Bi4Sb2Te9 (C2/m)

The starting structure is that of Bi2Te3 (R-3m), with 1/3 of the Bi replaced by Sb in one ordered arrangement.

VASP relaxed the cell in PBE+D3(BJ), with PBE PAW potentials (Sb, Te, Bi_d), a 450 eV cutoff, Gaussian smearing of 0.02 eV. A copy was also relaxed with the machine-learned potential PET-MAD-S 1.6+D3(BJ).

Computing times, on virtual CPUs of a shared server
Method | k-points | One run
PBE+D3(BJ) (VASP) | 6×6×6 | 4.4 min on 16 CPUs
PET-MAD-S 1.6+D3(BJ) | n/a | under 1 s on 1 CPU
One run is the wall time to compute the 15-atom cell from scratch, at fixed geometry with those k-points, plus any analysis of its bands, orbitals and charges, which differs between methods.

Spin-orbit coupling is left out of the properties listed below, though the crystal holds Bi and Te.

data_Bi4Sb2Te9
_symmetry_space_group_name_H-M 'C2/m'
_symmetry_Int_Tables_number 12
_cell_length_a 20.267
_cell_length_b 4.346
_cell_length_c 14.21
_cell_angle_alpha 90
_cell_angle_beta 127.9
_cell_angle_gamma 90
loop_
_atom_site_label
_atom_site_fract_x
_atom_site_fract_y
_atom_site_fract_z
Sb1 0.0321 0 0.8689
Te1 0.1111 0 0.5998
Te2 0.1659 0 0.3335
Te3 0.2163 0 0.0635
Te4 0.4443 0 0.2549
Te5 0 0.5 0
Bi1 0.3677 0 0.5326
Bi2 0.6992 0 0.1989

Bi has 6 Te at 3.06 to 3.24 Å; Sb has 6 Te at 2.98 to 3.19 Å.

At 0 K, PET-MAD-S 1.6+D3(BJ) finds no imaginary vibration in a supercell of 60 atoms.

Method | Band gap (eV) | Formation energy (eV/atom) | Volume per atom (Å³) | Bulk modulus (GPa)
PBE+D3(BJ) | 0.11 | −0.195 | 32.92 | n/a
PET-MAD-S 1.6+D3(BJ) | n/a | −0.246 | 34.35 | 28

The PBE+D3(BJ) gap is so narrow that the bands may be crossed or inverted.

A sample of this composition has been made, with a cell that fits R-3m (Serrano-Sánchez et al., 2017).